Relaxed structures: Pb5Se3Te2

Biaxial strain was applied to Pb5Se3Te2 in the (001) plane. Positive strain is tensile. Indices refer to the conventional cell of the ordered crystal (C2/m). On the cubic axes of the simpler crystal in which Se and Te aren't told apart, (001) is of the type {311}. The atoms and the rest of the lattice relaxed, so that the only stress is the imposed one.

Pb5Se3Te2 (C2/m), -1% biaxial strain in the (001) plane, relaxed in PBEsol (VASP):
{"group": "C2/m", "cell": {"a": 14.489, "b": 4.369, "c": 10.882, "beta": 119.59}, "sites": [["Pb", "2c", 0, 0, 0.5], ["Pb", "4i", 0.1026, 0.5, 0.9079], ["Pb", "4i", 0.2033, 0, 0.2831], ["Se", "2a", 0, 0, 0], ["Se", "4i", 0.1917, 0, 0.8008], ["Te", "4i", 0.1048, 0.5, 0.396]]}

Pb5Se3Te2 (C2/m), -0.5% biaxial strain in the (001) plane, relaxed in PBEsol (VASP):
{"group": "C2/m", "cell": {"a": 14.562, "b": 4.391, "c": 10.833, "beta": 119.53}, "sites": [["Pb", "2c", 0, 0, 0.5], ["Pb", "4i", 0.1026, 0.5, 0.9079], ["Pb", "4i", 0.2032, 0, 0.2831], ["Se", "2a", 0, 0, 0], ["Se", "4i", 0.1917, 0, 0.8009], ["Te", "4i", 0.1048, 0.5, 0.396]]}

Pb5Se3Te2 (C2/m), +0.5% biaxial strain in the (001) plane, relaxed in PBEsol (VASP):
{"group": "C2/m", "cell": {"a": 14.708, "b": 4.435, "c": 10.74, "beta": 119.43}, "sites": [["Pb", "2c", 0, 0, 0.5], ["Pb", "4i", 0.1027, 0.5, 0.9081], ["Pb", "4i", 0.2031, 0, 0.2831], ["Se", "2a", 0, 0, 0], ["Se", "4i", 0.1917, 0, 0.801], ["Te", "4i", 0.1047, 0.5, 0.396]]}

Pb5Se3Te2 (C2/m), +1% biaxial strain in the (001) plane, relaxed in PBEsol (VASP):
{"group": "C2/m", "cell": {"a": 14.781, "b": 4.457, "c": 10.694, "beta": 119.39}, "sites": [["Pb", "2c", 0, 0, 0.5], ["Pb", "4i", 0.1028, 0.5, 0.9083], ["Pb", "4i", 0.203, 0, 0.283], ["Se", "2a", 0, 0, 0], ["Se", "4i", 0.1917, 0, 0.8011], ["Te", "4i", 0.1047, 0.5, 0.396]]}

Pb5Se3Te2 (C2/m), +1% biaxial strain in the (001) plane, other dimensions held, relaxed in PBEsol (VASP):
{"group": "C2/m", "cell": {"a": 14.781, "b": 4.457, "c": 10.812, "beta": 119.72}, "sites": [["Pb", "2c", 0, 0, 0.5], ["Pb", "4i", 0.1029, 0.5, 0.908], ["Pb", "4i", 0.2027, 0, 0.2832], ["Se", "2a", 0, 0, 0], ["Se", "4i", 0.192, 0, 0.8011], ["Te", "4i", 0.1046, 0.5, 0.3961]]}
